Crystal record: ZrTiSn2 (Pmn21)

The starting structure is that of TiSi (Pnma), with half of the Ti replaced by Zr and Si replaced by Sn in one ordered arrangement.

How was it computed?
The geometry is from PBEsol (420 eV cutoff) under symmetry constraints. Values from the machine-learned potential PET-MAD-S 1.6 follow a separate relaxation.

Computing times, on virtual CPUs of a shared Intel Xeon (Granite Rapids) server
Method | k-points | One run
PBEsol | 9×6×7 | 1.8 min on 2 CPUs
r2SCAN | 9×6×7 | 3.2 min on 2 CPUs
PET-MAD-S 1.6 | n/a | under 1 s on 1 CPU
One run is the wall time to compute the 8-atom cell from scratch, at fixed geometry with those k-points, plus any analysis of its bands, orbitals and charges, which differs between methods.

The density of states is a broadened average over interpolated bands, and can be 20% or more from the value at the Fermi level itself.

Where are the atoms?
The crystal is orthorhombic (Pmn21). Its primitive cell in extended XYZ format, in Å:
8
Lattice="4.2285 0 0 0 7.1516 0 0 0 5.5636" pbc="T T T"
Ti 0 0.487 1.974
Ti 2.114 6.664 4.756
Zr 2.114 3.11 3.597
Zr 0 4.041 0.815
Sn 0 1.348 4.6
Sn 2.114 2.034 0.956
Sn 2.114 5.804 1.818
Sn 0 5.118 3.737

What does the calculation predict?
Property | Method and value
Formation energy (eV/atom) | PBEsol gives −0.395, PET-MAD-S 1.6 gives −0.354
Volume per atom (Å³) | PBEsol gives 21.03, PET-MAD-S 1.6 gives 21.78
Bulk modulus (GPa) | PET-MAD-S 1.6 gives 97
Density of states at E_F (states/eV per atom) | PBEsol gives 0.39
Highest phonon at Γ (cm⁻¹) | PBEsol gives 247, PET-MAD-S 1.6 gives 232

It has no band gap in PBEsol, and the states at the Fermi level are mainly Ti d and Zr d.

What is known of its stability?
At 0 K, PBEsol finds no imaginary vibration at the zone centre.